AlB3N3P (Cm)

The starting structure is that of BN (P6_3mc), with 1/4 of the B replaced by Al and 1/4 of the N replaced by P in one ordered arrangement.

Structure relaxed by PBEsol in the program VASP. Also run on that structure: the hybrid HSE06@PBE (GPAW), MS2 (VASP) and PBE (Quantum ESPRESSO).

Computing times, on virtual CPUs of a shared server
Method | k-points | One run
PBEsol (VASP) | 9×6×9 | not given
PBE (Quantum ESPRESSO) | 9×6×9 | 3.1 min on 1 CPU
MS2 (VASP) | 9×6×9 | not given
HSE06@PBE (GPAW) | 5×3×5 | not given
One run is the wall time to compute the 8-atom cell from scratch, at fixed geometry with those k-points, plus any analysis of its bands, orbitals and charges, which differs between methods.

The HSE06@PBE k-mesh misses a band edge, which was reached by a step of 0.21 eV along the PBEsol bands. The formation energy's elemental references include orthorhombic P.

data_AlB3N3P
_symmetry_space_group_name_H-M 'Cm'
_symmetry_Int_Tables_number 8
_cell_length_a 12.216
_cell_length_b 2.788
_cell_length_c 4.884
_cell_angle_alpha 90
_cell_angle_beta 108.22
_cell_angle_gamma 90
loop_
_atom_site_label
_atom_site_fract_x
_atom_site_fract_y
_atom_site_fract_z
B1 0.7174 0 0.3989
B2 0.5497 0 0.9145
B3 0.2836 0 0.8632
N1 0.5827 0 0.2363
N2 0.2483 0 0.5626
N3 0.0367 0 0.7742
Al1 0.0177 0 0.38
P1 0.814 0 0.1203

Al has 3 N at 1.85 to 1.87 Å.

Band gap (eV): PBEsol gives 0.43, HSE06@PBE gives 1.40, MS2 gives 0.96, PBE gives 0.54
Formation energy (eV/atom): PBEsol gives −0.705
Volume per atom (Å³): PBEsol gives 9.87
Harmonic-mean electron mass (m_e): PBEsol gives 0.730

In PBEsol the gap is indirect; the valence edge is mainly B p and P p. The tight-binding model GFN1-xTB disagrees on the harmonic-mean electron mass, giving 1.068 m_e. The machine-learned potential SevenNet-l3i5 has no result, as its cell changes shape by over a third as it relaxes.